Relaxed structures: Fe5BGe2

Biaxial strain was applied to Fe5BGe2 in the (100) plane. Positive strain is tensile. The atoms and the rest of the lattice relaxed, so that the only stress is the imposed one.

Fe5BGe2 (I4/mcm), spin-polarized, relaxed in PBEsol:
{"group": "I4/mcm", "cell": {"a": 8.82, "c": 4.47}, "sites": [["B", "4a", 0, 0, 0.25], ["Fe", "4b", 0, 0.5, 0.25], ["Fe", "16k", 0.0683, 0.2, 0], ["Ge", "8h", 0.167, 0.333, 0.5]]}

Fe5BGe2 (I4/mcm), +1% biaxial strain in the (100) plane, spin-polarized, relaxed in PBEsol:
{"group": "Ibam", "cell": {"a": 8.755, "b": 8.908, "c": 4.514}, "sites": [["B", "4a", 0, 0, 0.25], ["Fe", "4b", 0, 0.5, 0.25], ["Fe", "8j", 0.0676, 0.1972, 0.5], ["Fe", "8j", 0.2011, 0.0679, 0], ["Ge", "8j", 0.1661, 0.3323, 0]]}

Fe5BGe2 (I4/mcm), +1% biaxial strain in the (100) plane, spin-polarized, relaxed in r2SCAN:
{"group": "Ibam", "cell": {"a": 8.911, "b": 9.076, "c": 4.541}, "sites": [["B", "4a", 0, 0, 0.25], ["Fe", "4b", 0, 0.5, 0.25], ["Fe", "8j", 0.0689, 0.1965, 0.5], ["Fe", "8j", 0.2012, 0.0689, 0], ["Ge", "8j", 0.1646, 0.3331, 0]]}

Fe5BGe2 (I4/mcm), +2% biaxial strain in the (100) plane, spin-polarized, relaxed in PBEsol:
{"group": "Ibam", "cell": {"a": 8.693, "b": 8.997, "c": 4.559}, "sites": [["B", "4a", 0, 0, 0.25], ["Fe", "4b", 0, 0.5, 0.25], ["Fe", "8j", 0.0669, 0.1943, 0.5], ["Fe", "8j", 0.2024, 0.0675, 0], ["Ge", "8j", 0.1653, 0.3316, 0]]}

Fe5BGe2 (I4/mcm), +2% biaxial strain in the (100) plane, spin-polarized, relaxed in r2SCAN:
{"group": "Ibam", "cell": {"a": 8.846, "b": 9.165, "c": 4.586}, "sites": [["B", "4a", 0, 0, 0.25], ["Fe", "4b", 0, 0.5, 0.25], ["Fe", "8j", 0.0681, 0.1939, 0.5], ["Fe", "8j", 0.2028, 0.0683, 0], ["Ge", "8j", 0.1638, 0.3321, 0]]}

Fe5BGe2 (I4/mcm), +3% biaxial strain in the (100) plane, spin-polarized, relaxed in PBEsol:
{"group": "Ibam", "cell": {"a": 8.627, "b": 9.085, "c": 4.604}, "sites": [["B", "4a", 0, 0, 0.25], ["Fe", "4b", 0, 0.5, 0.25], ["Fe", "8j", 0.0661, 0.1911, 0.5], ["Fe", "8j", 0.2034, 0.067, 0], ["Ge", "8j", 0.1643, 0.3309, 0]]}

Fe5BGe2 (I4/mcm), +3% biaxial strain in the (100) plane, spin-polarized, relaxed in r2SCAN:
{"group": "Ibam", "cell": {"a": 8.781, "b": 9.255, "c": 4.631}, "sites": [["B", "4a", 0, 0, 0.25], ["Fe", "4b", 0, 0.5, 0.25], ["Fe", "8j", 0.0671, 0.1914, 0.5], ["Fe", "8j", 0.2041, 0.0678, 0], ["Ge", "8j", 0.1632, 0.3312, 0]]}

Fe5BGe2 (I4/mcm), +3% biaxial strain in the (100) plane, other dimensions held, spin-polarized, relaxed in PBEsol:
{"group": "Ibam", "cell": {"a": 8.82, "b": 9.085, "c": 4.604}, "sites": [["B", "4a", 0, 0, 0.25], ["Fe", "4b", 0, 0.5, 0.25], ["Fe", "8j", 0.0663, 0.1928, 0.5], ["Fe", "8j", 0.1997, 0.0668, 0], ["Ge", "8j", 0.1653, 0.332, 0]]}

Fe5BGe2 (I4/mcm), +3% biaxial strain in the (100) plane, other dimensions held, spin-polarized, relaxed in r2SCAN:
{"group": "Ibam", "cell": {"a": 8.986, "b": 9.255, "c": 4.631}, "sites": [["B", "4a", 0, 0, 0.25], ["Fe", "4b", 0, 0.5, 0.25], ["Fe", "8j", 0.068, 0.1927, 0.5], ["Fe", "8j", 0.2004, 0.0676, 0], ["Ge", "8j", 0.1641, 0.3321, 0]]}
